Co2In3AgCu4 (Amm2)

Co2In3AgCu4 was built from CoAg2Cu2 (I4/mmm; itself made from Cu by substitution) by replacing 75% of the Ag by In in an ordered pattern.

We optimised the atoms and lattice with plane-wave PBEsol in our DFT code, keeping the symmetry. We then ran the hybrid HSE06 (our DFT code) on the result. For comparison we relaxed it with the machine-learned potential MACE-MPA-0.

Computing times, on virtual CPUs of a shared AMD EPYC server
Method | k-points | One run
PBEsol (our DFT code) | 9×9×9 | 3.2 min on 2 CPUs
TM (VASP) | 9×9×9 | not given
r2SCAN (VASP) | 9×9×9 | not given
HSE06 (our DFT code) | 9×9×9 | 4.8 min on 16 CPUs
MACE-MPA-0 | n/a | under 1 s on 1 CPU
One run is the wall time to compute the 10-atom cell from scratch, at fixed geometry with those k-points, plus any analysis of its bands, orbitals and charges, which differs between methods.

The cell's proportions changed by 22% as it relaxed. A machine-learned potential finds that this structure, once disturbed, distorts and gains at least 53 meV per atom. HSE06 tends to make a metal's bands too wide and its moments too large, so a GGA is often nearer to measurement. The density of states is a broadened average over interpolated bands, and can be 20% or more from the value at the Fermi level itself. Bulk Co2In3AgCu4 was computed with parallel spins. At its relaxed geometry under PBEsol, the lower of two antiparallel starts ends within 15 meV per magnetic atom, so the true order is left open.

Property | PBEsol | HSE06 | MACE-MPA-0
Formation energy (eV/atom) | 0.196 | n/a | 0.183
Spin moment per atom (μB) | 0.30 | 0.37 | n/a
Volume per atom (Å³) | 14.91 | n/a | 15.68
Density of states within 0.4 eV of E_F (states/eV per atom) | 0.79 | 0.25 | n/a

It has no band gap in PBEsol, and the states at the Fermi level are mainly Co d. It has none in HSE06 either.

At 0 K, MACE-MPA-0 finds it unstable, with imaginary vibration at the zone centre (down to 69i cm⁻¹). In PBEsol it is unstable against its elements.

data_Co2In3AgCu4
_symmetry_space_group_name_H-M 'Amm2'
_symmetry_Int_Tables_number 38
_cell_length_a 4.28
_cell_length_b 4.281
_cell_length_c 16.274
_cell_angle_alpha 90
_cell_angle_beta 90
_cell_angle_gamma 90
loop_
_atom_site_label
_atom_site_fract_x
_atom_site_fract_y
_atom_site_fract_z
Co1 0 0 0.5012
Co2 0.5 0 0.0004
Cu1 0.5 0 0.4246
Cu2 0 0 0.9239
Cu3 0 0 0.0771
Cu4 0.5 0 0.5775
In1 0 0 0.3201
In2 0.5 0 0.8204
In3 0.5 0 0.1734
Ag1 0 0 0.6815